Relaxed structures: GaAlP2

Shear strain was applied to GaAlP2 between [100] and [001]. The strain is the decrease of the right angle between them, in hundredths of a radian. Indices refer to the conventional cell of the ordered crystal (P-4m2). On the cubic axes of the simpler crystal in which Al and Ga aren't told apart, [001] is of the type <100> and [100] is of the type <110>. Only the atoms relaxed in the strained cells.

GaAlP2 (P-4m2), +2.25% shear strain between [100] and [001], relaxed in r2SCAN (VASP):
{"group": "Pm", "cell": {"a": 3.865, "b": 3.864, "c": 5.457, "beta": 91.29}, "sites": [["Al", "1b", 0.4976, 0.5, 0.4999], ["Ga", "1a", 0.998, 0, 0], ["P", "1a", 0.5024, 0, 0.2505], ["P", "1b", 0.002, 0.5, 0.7496]]}

GaAlP2 (P-4m2), +2.25% shear strain between [100] and [001], relaxed in PBEsol (Quantum ESPRESSO):
{"group": "Pm", "cell": {"a": 3.86, "b": 3.859, "c": 5.45, "beta": 91.29}, "sites": [["Al", "1b", 0.4973, 0.5, 0.4999], ["Ga", "1a", 0.998, 0, 0], ["P", "1a", 0.5027, 0, 0.2499], ["P", "1b", 0.002, 0.5, 0.7502]]}

GaAlP2 (P-4m2), +2.25% shear strain between [100] and [001], relaxed in LDA (VASP):
{"group": "Pm", "cell": {"a": 3.835, "b": 3.835, "c": 5.417, "beta": 91.29}, "sites": [["Al", "1b", 0.4972, 0.5, 0.4999], ["Ga", "1a", 0.998, 0, 0], ["P", "1a", 0.5028, 0, 0.2491], ["P", "1b", 0.002, 0.5, 0.7511]]}

GaAlP2 (P-4m2), +4.5% shear strain between [100] and [001], relaxed in r2SCAN (VASP):
{"group": "Pm", "cell": {"a": 3.865, "b": 3.864, "c": 5.458, "beta": 92.58}, "sites": [["Al", "1b", 0.4951, 0.5, 0.4998], ["Ga", "1a", 0.9961, 0, 0.9998], ["P", "1a", 0.5049, 0, 0.2507], ["P", "1b", 0.0039, 0.5, 0.7497]]}

GaAlP2 (P-4m2), +4.5% shear strain between [100] and [001], relaxed in PBEsol (Quantum ESPRESSO):
{"group": "Pm", "cell": {"a": 3.86, "b": 3.859, "c": 5.451, "beta": 92.58}, "sites": [["Al", "1b", 0.4945, 0.5, 0.4998], ["Ga", "1a", 0.996, 0, 0.9998], ["P", "1a", 0.5055, 0, 0.2501], ["P", "1b", 0.004, 0.5, 0.7503]]}

GaAlP2 (P-4m2), +4.5% shear strain between [100] and [001], relaxed in LDA (VASP):
{"group": "Pm", "cell": {"a": 3.835, "b": 3.835, "c": 5.418, "beta": 92.58}, "sites": [["Al", "1b", 0.4945, 0.5, 0.4998], ["Ga", "1a", 0.9959, 0, 0.9998], ["P", "1a", 0.5056, 0, 0.2493], ["P", "1b", 0.004, 0.5, 0.7512]]}

GaAlP2 (P-4m2), +6.75% shear strain between [100] and [001], relaxed in r2SCAN (VASP):
{"group": "Pm", "cell": {"a": 3.867, "b": 3.864, "c": 5.46, "beta": 93.87}, "sites": [["Al", "1b", 0.4929, 0.5, 0.4995], ["Ga", "1a", 0.9938, 0, 0.9995], ["P", "1a", 0.5072, 0, 0.2511], ["P", "1b", 0.0061, 0.5, 0.7499]]}

GaAlP2 (P-4m2), +6.75% shear strain between [100] and [001], relaxed in PBEsol (Quantum ESPRESSO):
{"group": "Pm", "cell": {"a": 3.862, "b": 3.859, "c": 5.453, "beta": 93.87}, "sites": [["Al", "1b", 0.4917, 0.5, 0.4995], ["Ga", "1a", 0.994, 0, 0.9995], ["P", "1a", 0.5082, 0, 0.2505], ["P", "1b", 0.006, 0.5, 0.7505]]}

GaAlP2 (P-4m2), +6.75% shear strain between [100] and [001], relaxed in LDA (VASP):
{"group": "Pm", "cell": {"a": 3.837, "b": 3.835, "c": 5.419, "beta": 93.87}, "sites": [["Al", "1b", 0.4917, 0.5, 0.4995], ["Ga", "1a", 0.9939, 0, 0.9996], ["P", "1a", 0.5084, 0, 0.2496], ["P", "1b", 0.0059, 0.5, 0.7513]]}
